Monoclinic CoNi2Si3P6 from first principles

CoNi2Si3P6 was modelled from NiSiP2 (P-4m2) by replacing 33.3% of the Ni by Co in an ordered pattern.

r2SCAN: meta-GGA DFT (our DFT code), gave the structure
HSE06: hybrid DFT (our DFT code), relaxed for itself
PBEsol: plane-wave DFT (our DFT code), relaxed for itself

Computing times, on virtual CPUs of a shared AMD EPYC server
Method | k-points | One run
r2SCAN (our DFT code) | 6×6×5 | 1.8 min on 1 CPU
PBEsol (our DFT code) | 6×6×5 | 72 s on 1 CPU
LAK (VASP) | 6×6×5 | not given
HSE06 (our DFT code) | 6×6×5 | 86 s on 6 CPUs
PBEsol+DMFT (w2dynamics) | 8×8×6 | not given
One run is the wall time to compute the 12-atom cell from scratch, at fixed geometry with those k-points, plus any analysis of its bands, orbitals and charges, which differs between methods. DMFT's k-points and times are for primitive cells, which can have fewer atoms, and one run covers its bands and all the iterations of its loop.

The properties listed below are for a state with no moment on Co or Ni. The formation energy's elemental references include orthorhombic P. HSE06 tends to make a metal's bands too wide and its moments too large, so a GGA is often nearer to measurement. The density of states is a broadened average over interpolated bands, and can be 20% or more from the value at the Fermi level itself.

The crystal is monoclinic (C2). Its primitive cell in extended XYZ format, in Å:
12
Lattice="3.5012 -3.5012 0 -3.5043 -0.0032 -5.4112 3.5127 3.5127 -5.4142" pbc="T T T"
Si 1.763 -1.753 -2.711
Si 5.243 -1.73 -2.707
Si 1.762 1.747 -8.114
P -0.001 -1.783 -4.125
P 3.503 -1.74 -4.128
P 3.509 1.784 -4.122
P 5.292 0.009 -6.7
P -1.775 0 -6.704
P 1.748 0.006 -6.697
Co 0.006 -0.006 0
Ni -0.021 -0.016 -5.408
Ni 3.526 0.029 -5.418

Property | Method and value
Formation energy (eV/atom) | r2SCAN gives −0.283, HSE06 gives −0.205, PBEsol gives −0.290
Volume per atom (Å³) | r2SCAN gives 16.63, HSE06 gives 16.40, PBEsol gives 16.42
Bulk modulus (GPa) | PBEsol gives 119
Density of states within 0.4 eV of E_F (states/eV per atom) | r2SCAN gives 0.44, HSE06 gives 0.32, PBEsol gives 0.44

It has no band gap in r2SCAN. It has none in HSE06 either. The machine-learned potential MACE-MPA-0 disagrees on the bulk modulus, giving 76 GPa. VdW-DF2 in the program VASP disagrees on the volume per atom, giving 18.14 Å³. Dynamical mean-field theory (PBEsol+DMFT in w2dynamics; U = 7.3 eV and J = 0.88 eV on Co d; U = 8.5 eV and J = 0.93 eV on Ni d; a static U of 2 eV on P p) describes the paramagnet at 600 K. Such results depend on U and J, and some true Mott insulators stay metals. The paramagnet is a Fermi liquid. It has a mass enhancement of 1.4 and no large unscreened d moment.

At 0 K, r2SCAN finds no imaginary vibration at the zone centre, though HSE06 finds it unstable, with imaginary vibration at the zone centre (down to 55i cm⁻¹).